Relaxed structures: GeSc2Se2Te2

Films of GeSc2Se2Te2 were cut with (010) or (100) faces. Each has the bulk's composition, and bare surfaces. Indices refer to the conventional cell of the ordered crystal (Imm2). The in-plane lattice was held at the bulk's, and all atoms relaxed.

GeSc2Se2Te2 (Imm2), relaxed in optB88-vdW (CP2K):
{"group": "Imm2", "cell": {"a": 5.719, "b": 5.796, "c": 11.446}, "sites": [["Ge", "2a", 0, 0, 0.0255], ["Sc", "2a", 0, 0, 0.49], ["Sc", "2b", 0, 0.5, 0.7388], ["Se", "2a", 0, 0, 0.2561], ["Se", "2b", 0, 0.5, 0.5039], ["Te", "2a", 0, 0, 0.7406], ["Te", "2b", 0, 0.5, 0.9951]]}

The (010) surface of GeSc2Se2Te2 (Imm2), 8.7 Å film, relaxed in PBE (VASP):
21
Lattice="11.3528 0 0 0 5.7022 0 0 0 18.7743" pbc="T T F"
Se 2.737 2.851 6.188
Te 0.015 0 6.279
Te 8.67 2.851 6.476
Sc 2.892 0 6.644
Ge 5.98 2.851 6.592
Se 5.498 0 6.662
Sc 0.208 2.851 6.758
Te 2.693 0 9.387
Sc 5.718 0 9.387
Se 8.349 0 9.387
Ge 11.058 0 9.387
Te 5.505 2.851 9.387
Sc 8.465 2.851 9.387
Se 11.226 2.851 9.387
Sc 0.208 2.851 12.017
Sc 2.892 0 12.13
Se 5.498 0 12.112
Ge 5.98 2.851 12.182
Te 8.67 2.851 12.298
Te 0.015 0 12.496
Se 2.737 2.851 12.586

The (010) surface of GeSc2Se2Te2 (Imm2), 8.7 Å film, relaxed in optB88-vdW (CP2K):
21
Lattice="11.4481 0 0 0 5.7191 0 0 0 18.7743" pbc="T T F"
Te 0.036 0 6.233
Se 2.746 2.86 6.257
Ge 6.06 2.86 6.54
Te 8.767 2.86 6.48
Sc 2.913 0 6.652
Se 5.524 0 6.657
Sc 0.217 2.86 6.759
Te 2.734 0 9.387
Sc 5.749 0 9.387
Se 8.386 0 9.387
Ge 11.104 0 9.387
Te 5.56 2.86 9.387
Sc 8.527 2.86 9.387
Se 11.311 2.86 9.387
Sc 0.217 2.86 12.015
Sc 2.913 0 12.122
Se 5.524 0 12.117
Ge 6.06 2.86 12.235
Te 8.767 2.86 12.294
Te 0.036 0 12.542
Se 2.746 2.86 12.517

The (100) surface of GeSc2Se2Te2 (Imm2), 8.5 Å film, relaxed in PBE (VASP):
21
Lattice="11.3528 0 0 0 5.786 0 0 0 18.6888" pbc="T T F"
Te 8.711 2.893 5.849
Te 5.834 0 6.385
Se 11.314 0 6.51
Sc 0.093 2.893 6.548
Se 2.681 2.893 6.64
Sc 8.687 0 6.742
Ge 5.219 2.893 6.704
Ge 0.144 0 9.344
Te 2.949 0 9.344
Sc 5.8 0 9.344
Se 8.479 0 9.344
Sc 2.84 2.893 9.344
Se 5.581 2.893 9.344
Te 11.173 2.893 9.344
Sc 8.687 0 11.947
Se 2.681 2.893 12.049
Ge 5.219 2.893 11.985
Sc 0.093 2.893 12.141
Se 11.314 0 12.179
Te 5.834 0 12.304
Te 8.711 2.893 12.84

The (100) surface of GeSc2Se2Te2 (Imm2), 8.5 Å film, relaxed in optB88-vdW (CP2K):
21
Lattice="11.4481 0 0 0 5.7962 0 0 0 18.6888" pbc="T T F"
Te 8.797 2.898 5.887
Te 5.913 0 6.374
Se 11.4 0 6.484
Sc 0.083 2.898 6.546
Se 2.67 2.898 6.647
Ge 5.229 2.898 6.673
Sc 8.768 0 6.752
Ge 0.191 0 9.344
Te 3.017 0 9.344
Sc 5.869 0 9.344
Se 8.537 0 9.344
Sc 2.859 2.898 9.344
Se 5.621 2.898 9.344
Te 11.255 2.898 9.344
Sc 8.768 0 11.936
Se 2.67 2.898 12.042
Ge 5.229 2.898 12.016
Sc 0.083 2.898 12.143
Se 11.4 0 12.205
Te 5.913 0 12.314
Te 8.797 2.898 12.802
